Relaxed structures: CaCdPb

The amount of Sc in CaCdPb was varied, by putting it in place of one Ca atom in cells of 27 and 18 atoms. In each cell the atoms and the lattice relaxed.

Sc substituting for Ca in CaCdPb (P-62m), 11.1% Sc, relaxed in PBEsol (VASP):
27
Lattice="6.6826 -3.8582 -4.6829 -6.6632 -3.8332 -4.6759 -0.0119 7.6871 -4.6759" pbc="T T T"
Pb 0.082 -0.048 -11.6
Cd -1.677 0.968 -9.428
Cd -0.048 -1.993 -9.299
Cd 1.702 1.038 -9.299
Ca -2.883 -1.644 -7.063
Pb -0.055 0.032 -7.065
Ca -0.018 3.319 -7.063
Ca 0.013 -4.462 -6.996
Ca 2.803 -1.618 -7.046
Ca -3.792 2.19 -7.001
Ca 3.871 2.22 -6.996
Cd -0.044 -1.924 -4.763
Cd 1.644 1.001 -4.763
Pb -2.291 -3.871 -4.746
Cd 5.118 -2.955 -4.653
Pb -4.437 0.002 -4.672
Pb -2.22 3.842 -4.672
Pb 2.207 3.919 -4.746
Pb 2.285 -3.737 -4.624
Cd -5.041 -2.865 -4.638
Pb 4.379 -0.11 -4.624
Cd -1.622 0.937 -4.627
Cd -0.039 5.798 -4.638
Pb 0.153 -0.089 -2.374
Ca -2.819 -1.613 -2.326
Sc 2.828 -1.633 -2.333
Ca -0.013 3.248 -2.326

Sc substituting for Ca in CaCdPb (P-62m), 16.7% Sc, relaxed in PBEsol (VASP):
{"group": "Amm2", "cell": {"a": 9.411, "b": 13.22, "c": 7.67}, "sites": [["Ca", "2a", 0, 0, 0.4247], ["Ca", "4d", 0, 0.2135, 0.7855], ["Ca", "4e", 0.5, 0.211, 0.7866], ["Cd", "4c", 0.2629, 0, 0.7624], ["Cd", "8f", 0.2475, 0.1281, 0.1168], ["Pb", "2a", 0, 0, 0.9948], ["Pb", "2b", 0.5, 0, 0.031], ["Pb", "8f", 0.2564, 0.1595, 0.4967], ["Sc", "2b", 0.5, 0, 0.4265]]}
